Relaxed structures: SiGe

In SiGe, every Ge atom was replaced by C or Sn. Each began in the structure of SiGe, and the atoms and the lattice relaxed within its symmetry.

SiC (Pm), relaxed in PBEsol (GPAW):
{"group": "Pm", "cell": {"a": 5.06, "b": 2.841, "c": 5.982, "beta": 102.03}, "sites": [["C", "1a", 0.3008, 0, 0.8628], ["C", "1a", 0.4072, 0, 0.1114], ["C", "1a", 0.7152, 0, 0.1895], ["C", "1b", 0.854, 0.5, 0.1204], ["Si", "1a", 0.8838, 0, 0.5074], ["Si", "1b", 0.2457, 0.5, 0.2537], ["Si", "1b", 0.3057, 0.5, 0.6604], ["Si", "1b", 0.7876, 0.5, 0.7944]]}

SiSn (Pm), relaxed in PBEsol (GPAW):
{"group": "Pm", "cell": {"a": 7.335, "b": 4.21, "c": 7.364, "beta": 109.81}, "sites": [["Si", "1a", 0.863, 0, 0.6367], ["Si", "1b", 0.2573, 0.5, 0.2705], ["Si", "1b", 0.3865, 0.5, 0.6141], ["Si", "1b", 0.7428, 0.5, 0.731], ["Sn", "1a", 0.2443, 0, 0.7334], ["Sn", "1a", 0.3637, 0, 0.1346], ["Sn", "1a", 0.7566, 0, 0.2691], ["Sn", "1b", 0.8857, 0.5, 0.1105]]}
